Relaxed structures: CoPS

One point defect at a time was put into CoPS: P vacancy; S-on-P antisite; Co-on-S antisite. The perfect cell has 24 atoms. Its lattice was held, and the atoms relaxed.

A neutral P vacancy in CoPS (Pmn21), 24-atom cell, relaxed in r2SCAN:
23
Lattice="0 4.4397 5.3898 0 -4.4397 5.3898 6.746 -4.4397 0" pbc="T T T"
Co 1.728 -1.156 2.747
S 0 1.848 3.223
S 3.383 -2.468 3.347
S 0 -2.44 3.326
P 1.674 -4.645 4.721
P 5.039 -4.646 4.742
P 1.707 -0.206 4.742
P 5.072 -0.205 4.721
Co 0 -3.294 5.322
Co 3.364 -3.337 5.393
Co 0 1.08 5.375
Co 3.382 1.103 5.393
S 5.051 -6.386 6.043
S 1.695 -1.946 6.043
S 5.102 -1.925 6.037
S 1.644 2.515 6.037
P 3.357 -4.22 7.435
P 0 0.195 7.433
P 3.389 0.22 7.435
Co 5.051 -5.53 8.096
Co 5.018 -1.156 8.137
Co 1.695 -1.091 8.096
S 3.363 -2.468 8.737

A neutral P vacancy in CoPS (Pmn21), 24-atom cell, relaxed in PBEsol:
23
Lattice="0 4.3723 5.3367 0 -4.3723 5.3367 6.7072 -4.3723 0" pbc="T T T"
Co 1.702 -1.147 2.712
Co 5.012 -1.089 2.678
S 0 1.837 3.207
S 0 -2.39 3.309
S 3.361 -2.412 3.328
P 1.661 -4.559 4.661
P 5.013 -4.561 4.68
P 1.694 -0.189 4.68
P 5.046 -0.186 4.661
Co 3.346 -3.271 5.337
Co 0 -3.235 5.276
Co 0 1.078 5.326
Co 3.361 1.102 5.337
S 5.023 -6.311 5.998
S 1.684 -1.938 5.998
S 5.074 -1.917 5.991
S 1.633 2.455 5.991
P 3.329 -4.169 7.345
P 0 0.175 7.348
P 3.378 0.203 7.345
Co 1.696 -1.089 8.015
Co 5.005 -1.147 8.049
S 3.346 -2.412 8.665

A neutral P vacancy in CoPS (Pmn21), 24-atom cell, relaxed in r2SCAN+rVV10:
23
Lattice="0 4.4279 5.377 0 -4.4279 5.377 6.7258 -4.4279 0" pbc="T T T"
Co 1.716 -1.15 2.738
S 0 1.834 3.211
S 3.371 -2.458 3.34
S 0 -2.433 3.323
P 1.668 -4.632 4.709
P 5.025 -4.632 4.729
P 1.701 -0.204 4.729
P 5.057 -0.204 4.709
Co 0 -3.286 5.317
Co 3.354 -3.325 5.38
Co 0 1.078 5.363
Co 3.372 1.103 5.38
S 5.035 -6.371 6.031
S 1.691 -1.943 6.031
S 5.088 -1.921 6.024
S 1.638 2.507 6.024
P 3.346 -4.208 7.415
P 0 0.194 7.414
P 3.38 0.219 7.415
Co 5.035 -5.518 8.076
Co 5.01 -1.15 8.115
Co 1.691 -1.09 8.076
S 3.355 -2.458 8.717

A neutral S-on-P antisite in CoPS (Pmn21), 24-atom cell, spin-polarized, relaxed in r2SCAN:
24
Lattice="0 4.4397 5.3898 0 -4.4397 5.3898 6.746 -4.4397 0" pbc="T T T"
S 0 0.231 2.035
Co 5.048 -5.524 2.697
Co 1.698 -1.084 2.697
S 0 -2.492 3.347
S 3.364 -2.477 3.331
S 0 1.988 3.345
P 1.698 -4.659 4.729
P 5.046 -4.652 4.739
P 1.7 -0.212 4.739
P 5.048 -0.219 4.729
Co 0 -3.361 5.395
Co 3.375 -3.354 5.39
Co 0 1.087 5.376
Co 3.371 1.086 5.39
S 5.053 -6.394 6.026
S 1.693 -1.954 6.026
S 5.056 -1.965 6.024
S 1.69 2.475 6.024
P 3.387 -4.225 7.43
P 0 0.21 7.428
P 3.359 0.215 7.43
Co 5.069 -5.538 8.084
Co 1.677 -1.098 8.084
S 3.381 -2.477 8.72

A neutral S-on-P antisite in CoPS (Pmn21), 24-atom cell, spin-polarized, relaxed in PBEsol (doubtful):
24
Lattice="0 4.3723 5.3367 0 -4.3723 5.3367 6.7072 -4.3723 0" pbc="T T T"
S 0 0.193 2.002
Co 5.029 -5.449 2.668
Co 1.679 -1.077 2.668
S 0 -2.435 3.331
S 3.338 -2.412 3.309
S 0 1.982 3.332
P 1.688 -4.573 4.669
P 5.019 -4.565 4.682
P 1.688 -0.192 4.682
P 5.02 -0.2 4.669
Co 3.351 -3.289 5.333
Co 0 1.085 5.325
Co 3.357 1.083 5.333
Co 0 -3.305 5.351
S 5.025 -6.318 5.98
S 5.026 -1.956 5.976
S 1.682 -1.946 5.98
S 1.681 2.416 5.976
P 3.366 -4.176 7.34
P 0 0.19 7.342
P 3.341 0.196 7.34
Co 5.035 -5.467 8.005
Co 1.672 -1.095 8.005
S 3.369 -2.412 8.645

A neutral S-on-P antisite in CoPS (Pmn21), 24-atom cell, spin-polarized, relaxed in r2SCAN+rVV10:
24
Lattice="0 4.4279 5.377 0 -4.4279 5.377 6.7258 -4.4279 0" pbc="T T T"
S 0 0.229 2.028
Co 5.034 -5.511 2.69
Co 1.692 -1.083 2.69
S 0 -2.484 3.341
S 3.354 -2.469 3.325
S 0 1.984 3.339
P 1.693 -4.646 4.717
P 5.031 -4.639 4.726
P 1.695 -0.211 4.726
P 5.033 -0.218 4.717
Co 0 -3.351 5.383
Co 3.364 -3.343 5.377
Co 0 1.086 5.363
Co 3.362 1.085 5.377
S 5.038 -6.379 6.014
S 1.688 -1.951 6.014
S 5.041 -1.961 6.011
S 1.685 2.467 6.012
P 3.376 -4.215 7.41
P 0 0.209 7.409
P 3.349 0.213 7.41
Co 5.054 -5.525 8.065
Co 1.672 -1.098 8.065
S 3.372 -2.469 8.702

A neutral Co-on-S antisite in CoPS (Pmn21), 24-atom cell, spin-polarized, relaxed in r2SCAN:
24
Lattice="0 4.4397 5.3898 0 -4.4397 5.3898 6.746 -4.4397 0" pbc="T T T"
P 0 0.143 2.058
Co 1.706 -1.126 2.693
S 3.418 -2.478 3.335
Co 0 2.002 3.285
S 0 -2.487 3.356
P 1.672 -4.658 4.736
P 5.064 -4.642 4.718
P 1.682 -0.203 4.718
P 5.074 -0.219 4.736
Co 0 -3.355 5.416
Co 3.36 -3.344 5.384
Co 0 1.061 5.428
Co 3.386 1.096 5.384
S 5.049 -6.383 6.039
S 5.062 -1.985 6.019
S 1.697 -1.943 6.039
S 1.684 2.455 6.019
P 3.335 -4.208 7.409
P 3.411 0.231 7.409
P 0 0.184 7.466
Co 5.02 -5.467 8.075
Co 5.04 -1.126 8.082
Co 1.726 -1.028 8.075
S 3.328 -2.478 8.725

A neutral Co-on-S antisite in CoPS (Pmn21), 24-atom cell, spin-polarized, relaxed in PBEsol (doubtful):
24
Lattice="0 4.3723 5.3367 0 -4.3723 5.3367 6.7072 -4.3723 0" pbc="T T T"
P 0 0.215 2.053
Co 1.69 -1.103 2.671
Co 4.996 -1.073 2.668
Co 0 1.954 3.246
S 0 -2.425 3.324
S 3.38 -2.425 3.315
P 1.657 -4.583 4.68
P 5.037 -4.545 4.659
P 1.67 -0.173 4.659
P 5.051 -0.211 4.68
Co 3.338 -3.278 5.33
Co 3.369 1.094 5.33
Co 0 -3.283 5.35
Co 0 1.064 5.368
S 5.02 -6.31 5.983
S 5.035 -1.963 5.982
S 1.687 -1.938 5.983
S 1.672 2.409 5.982
P 3.33 -4.167 7.324
P 3.377 0.205 7.324
P 0 0.157 7.372
Co 1.712 -1.073 8.004
Co 5.017 -1.103 8.007
S 3.327 -2.425 8.651

A neutral Co-on-S antisite in CoPS (Pmn21), 24-atom cell, spin-polarized, relaxed in r2SCAN+rVV10:
24
Lattice="0 4.4279 5.377 0 -4.4279 5.377 6.7258 -4.4279 0" pbc="T T T"
P 0 0.142 2.053
Co 1.702 -1.126 2.687
S 3.408 -2.47 3.33
Co 0 1.996 3.277
S 0 -2.478 3.35
P 1.666 -4.645 4.724
P 5.048 -4.629 4.704
P 1.678 -0.201 4.704
P 5.059 -0.217 4.724
Co 0 -3.343 5.404
Co 3.349 -3.333 5.371
Co 0 1.062 5.413
Co 3.377 1.095 5.371
S 5.034 -6.367 6.027
S 5.047 -1.981 6.008
S 1.692 -1.939 6.027
S 1.679 2.447 6.008
P 3.325 -4.199 7.39
P 0 0.184 7.445
P 3.4 0.229 7.39
Co 5.006 -5.456 8.056
Co 5.024 -1.126 8.064
Co 1.72 -1.028 8.056
S 3.318 -2.47 8.707
